Relaxed structures: TlMnVBr6

One point defect at a time was put into TlMnVBr6: Br vacancy; V interstitial; H interstitial. The perfect cell has 27 atoms. Its lattice was held, and the atoms relaxed.

TlMnVBr6 (P312), spin-polarized, relaxed in r2SCAN:
{"group": "P312", "cell": {"a": 6.773, "c": 7.248}, "sites": [["Br", "6l", 0.3747, 0.0117, 0.2951], ["Mn", "1d", "1/3", "2/3", 0.5], ["Tl", "1a", 0, 0, 0], ["V", "1f", "2/3", "1/3", 0.5]]}

TlMnVBr6 (P312), spin-polarized, relaxed in PBEsol:
{"group": "P312", "cell": {"a": 6.667, "c": 7.127}, "sites": [["Br", "6l", 0.3737, 0.0106, 0.2951], ["Mn", "1d", "1/3", "2/3", 0.5], ["Tl", "1a", 0, 0, 0], ["V", "1f", "2/3", "1/3", 0.5]]}

A neutral Br vacancy in TlMnVBr6 (P312), 27-atom cell, spin-polarized, relaxed in r2SCAN:
26
Lattice="3.3864 -5.8653 -7.2481 -6.7727 0 -7.2481 3.3864 5.8653 -7.2481" pbc="T T T"
Br 3.958 0.052 -17.096
Br -2.016 -3.805 -16.701
Br -2.372 0.056 -16.512
Br -2.178 3.772 -16.536
Tl 0.155 -0.162 -14.48
Br -1.287 2.151 -12.675
Br -4.249 -0.046 -12.524
Br -1.243 -2.51 -12.354
Br 2.183 3.633 -12.299
Br 2.016 -3.594 -12.205
Br 2.448 0.068 -12.182
V -3.375 1.925 -11.099
Mn 0.038 3.418 -10.888
Mn -3.449 -1.932 -10.822
Mn 3.583 -1.904 -10.845
V 3.45 1.951 -10.737
V 0.044 -3.519 -10.533
Br -2.222 3.74 -9.691
Br -2.308 0.121 -9.613
Br -2.042 -3.509 -9.099
Br 1.35 -2.124 -9.078
Br 1.366 2.137 -9.15
Tl 2.939 -5.772 -7.588
Tl -0.18 0.113 -7.04
Br 2.155 3.635 -5.32
Br 2.127 -3.82 -4.998

A neutral Br vacancy in TlMnVBr6 (P312), 27-atom cell, spin-polarized, relaxed in PBEsol:
26
Lattice="3.3335 -5.7738 -7.1271 -6.667 0 -7.1271 3.3335 5.7738 -7.1271" pbc="T T T"
Br 3.965 0.02 -16.655
Br -1.993 -3.764 -16.414
Br -2.332 0.044 -16.301
Br -2.135 3.682 -16.317
Tl 6.305 0.048 -14.544
Tl 0.094 -0.021 -14.227
Br -1.279 2.234 -12.354
Br -4.165 0.034 -12.31
Br -1.225 -2.356 -12.234
Br 2.001 -3.609 -12.077
Br 2.123 3.574 -12.067
Br 2.394 0.049 -11.999
V -3.327 1.931 -10.846
Mn -3.369 -1.89 -10.72
Mn 3.434 -1.92 -10.651
V 3.385 1.907 -10.598
Mn 0.049 3.459 -10.563
V 0.046 -3.533 -10.479
Br -2.289 0.112 -9.439
Br -2.202 3.671 -9.381
Br -2.041 -3.489 -9.081
Br 1.376 2.044 -8.988
Br 1.359 -2.188 -8.944
Tl -0.133 -0.012 -6.993
Br 2.118 3.631 -5.142
Br 2.052 -3.719 -4.994

A neutral V interstitial in TlMnVBr6 (P312), 27-atom cell, spin-polarized, relaxed in r2SCAN:
28
Lattice="3.3864 -5.8653 -7.2481 -6.7727 0 -7.2481 3.3864 5.8653 -7.2481" pbc="T T T"
Br 1.015 -1.941 -16.14
Br -2.122 3.572 -15.975
Tl -0.456 1.023 -14.77
V 1.047 -1.904 -13.491
Br 2.96 -0.259 -13.351
Br -1.352 -2.634 -13.274
Br -1.113 5.631 -12.355
Br -4.26 3.688 -12.334
Br -4.199 0.075 -12.181
Br 2.126 3.717 -12.209
Br -1.125 1.923 -11.712
V -0.068 -3.978 -11.426
Mn 3.659 -1.814 -11.213
Br 0.977 -1.643 -10.815
V -3.426 1.984 -10.553
Mn 0.014 4.024 -10.607
Mn -3.648 -1.744 -10.492
V 3.294 2.247 -10.479
Br 0.982 -5.453 -9.616
Br 4.341 -3.68 -9.559
Br -1.879 -3.415 -9.627
Br 3.917 0 -9.352
Br -2.718 0.147 -8.873
Br 1.232 2.44 -8.893
Tl 0.277 -0.47 -7.581
Tl 3.155 -5.562 -7.109
Br -1.241 1.778 -5.676
Br 1.998 -3.616 -4.755

A neutral V interstitial in TlMnVBr6 (P312), 27-atom cell, spin-polarized, relaxed in PBEsol:
28
Lattice="3.3335 -5.7738 -7.1271 -6.667 0 -7.1271 3.3335 5.7738 -7.1271" pbc="T T T"
Br 1.015 -1.965 -15.867
Br -2.06 3.436 -15.717
Tl -0.402 0.84 -14.463
V 0.971 -1.834 -13.254
Br 2.915 -0.254 -13.135
Br -1.381 -2.57 -13.029
Br -1.059 5.564 -12.182
Br -4.186 3.63 -12.103
Br 2.098 3.648 -12.012
Br -4.137 0.094 -11.941
Br -1.113 1.892 -11.508
V -0.048 -3.876 -11.255
Mn 3.564 -1.803 -11.052
Br 0.919 -1.57 -10.624
Mn 0.015 3.963 -10.443
Mn -3.579 -1.741 -10.327
V -3.373 1.964 -10.339
V 3.268 2.221 -10.326
Br 0.954 -5.359 -9.465
Br -1.861 -3.404 -9.487
Br 4.269 -3.599 -9.368
Br 3.884 0.021 -9.242
Br 1.252 2.422 -8.755
Br -2.702 0.13 -8.697
Tl 0.234 -0.383 -7.475
Tl 3.102 -5.521 -7.004
Br -1.184 1.816 -5.529
Br 1.958 -3.537 -4.738

A neutral H interstitial in TlMnVBr6 (P312), 27-atom cell, spin-polarized, relaxed in r2SCAN:
28
Lattice="3.3864 -5.8653 -7.2481 -6.7727 0 -7.2481 3.3864 5.8653 -7.2481" pbc="T T T"
Br 4.198 -0.054 -17.107
Br -2.393 -0.025 -16.608
Br -2.143 3.593 -16.587
Br -2.131 -3.834 -16.484
Tl 6.211 -0.143 -14.693
Tl 0.149 0.146 -14.479
Br -1.162 -2.019 -12.459
Br 2.646 -0.038 -12.365
Br 2.138 3.427 -12.326
Br -4.265 0.052 -12.183
Br -1.289 1.991 -12.189
Br -4.432 3.644 -12.196
V 0.074 -3.845 -11.196
Mn 3.457 -2.072 -10.865
Mn -3.341 -2.003 -10.86
V 3.511 1.859 -10.831
V -3.397 1.898 -10.656
Mn 0.078 3.465 -10.633
Br -2.043 -3.925 -9.692
Br 1.224 -2.325 -9.493
Br -2.136 3.574 -9.188
Br -2.525 -0.033 -9.075
Br 1.477 1.964 -9.147
Tl 0.185 -0.316 -7.162
H -3.549 0.248 -7.049
Br -4.328 0.16 -5.794
Br -1.196 2.123 -5.355
Br 2.112 -3.725 -5.176

A neutral H interstitial in TlMnVBr6 (P312), 27-atom cell, spin-polarized, relaxed in PBEsol:
28
Lattice="3.3335 -5.7738 -7.1271 -6.667 0 -7.1271 3.3335 5.7738 -7.1271" pbc="T T T"
Br 4.198 0.01 -16.741
Br -2.035 3.47 -16.368
Br 1.212 -2.095 -16.165
Br -2.137 -3.708 -16.138
Tl 0.05 0.227 -14.261
Br -1.156 -2.033 -12.322
Br 2.473 -0.046 -12.146
Br 2.072 3.444 -12.131
Br -4.385 3.542 -11.974
Br -4.181 0.03 -11.832
Br -1.252 1.888 -11.815
V 0.065 -3.841 -11.057
Mn -3.352 -2.166 -10.887
Mn 3.369 -2.034 -10.691
V 3.373 1.807 -10.688
V -3.346 1.907 -10.357
Mn 0.076 3.53 -10.448
Br -2.033 -3.892 -9.604
Br 1.123 -2.255 -9.408
Br 4.286 -0.045 -9.238
Br 1.443 1.993 -8.992
Br -2.499 0.08 -8.69
Tl 3.013 5.513 -7.316
H -3.339 0.216 -7.115
Tl 0.285 -0.296 -6.971
Br -4.146 0.134 -5.651
Br -1.144 2.084 -5.27
Br 1.968 -3.737 -5.238
